Computed properties of La2Ir3NiAs2P2 (P2)

This crystal was built from La2Ir3NiP4 (P-4m2) by making a 2 + 2 superlattice of P and As (110) planes.

How was it computed?
Structure relaxed by r2SCAN in the program VASP. Relaxed separately: PBEsol (VASP) and the machine-learned potential MACE-MPA-0.

Computing times, on virtual CPUs of a shared Intel Xeon server
Method | k-points | One run
r2SCAN (VASP) | 6×6×4 | not given
r2SCAN (GPAW) | 6×6×4 | 2.9 h on 8 CPUs
PBEsol (VASP) | 6×6×4 | not given
MACE-MPA-0 | n/a | under 1 s on 1 CPU
PBEsol+DMFT (w2dynamics) | 6×6×4 | not given
One run is the wall time to compute the 20-atom cell from scratch, at fixed geometry with those k-points, plus any analysis of its bands, orbitals and charges, which differs between methods. DMFT's k-points and times are for primitive cells, which can have fewer atoms, and one run covers its bands and all the iterations of its loop.

The properties listed below are for a state with no moment on Ni. The formation energy's elemental references include orthorhombic P. The density of states is a broadened average over interpolated bands, and can be 20% or more from the value at the Fermi level itself.

Where are the atoms?
The crystal is monoclinic (P2). Its primitive cell in fractional coordinates:
a, b, c = 6.185, 6.04, 9.506 Å; α, β, γ = 89.95°, 90°, 90°
As 0 0.5 0.5
As 0 0 0.5
As 0.7506 0.7491 0.8771
As 0.7506 0.2509 0.1229
P 0.499 0 0.5
P 0.499 0.5 0.5
P 0.25 0.2505 0.8693
P 0.25 0.7495 0.1307
Ni 0.0431 0 0
Ni 0.4594 0.5 0
La 0.7486 0.7505 0.2485
La 0.2508 0.2495 0.2552
La 0.7486 0.2495 0.7515
La 0.2508 0.7505 0.7448
Ir 0.0247 0.5 0
Ir 0.4774 0 0
Ir 0.736 0.7495 0.6104
Ir 0.2626 0.2503 0.6163
Ir 0.736 0.2505 0.3896
Ir 0.2626 0.7497 0.3837

What is known of its stability?
At 0 K, MACE-MPA-0 finds a vibration that is very soft or unstable.

What does the calculation predict?
Property | Method and value
Formation energy (eV/atom) | r2SCAN gives −1.016, PBEsol gives −0.948, MACE-MPA-0 gives −0.921
Volume per atom (Å³) | r2SCAN gives 17.76, PBEsol gives 17.34, MACE-MPA-0 gives 17.97
Bulk modulus (GPa) | MACE-MPA-0 gives 131
Density of states within 0.4 eV of E_F (states/eV per atom) | r2SCAN gives 0.55, PBEsol gives 0.58

It has no band gap in r2SCAN, and the states at the Fermi level are mainly Ir d and Ni d. Dynamical mean-field theory (PBEsol+DMFT in w2dynamics; U = 8.5 eV and J = 0.93 eV on Ni d; a static U of 2 eV on As p and 2 eV on P p; no 4f states) describes the paramagnet at 600 K. Such results depend on U and J, and some true Mott insulators stay metals. The paramagnet is a Fermi liquid. It has a mass enhancement of 1.1 and no large unscreened d moment.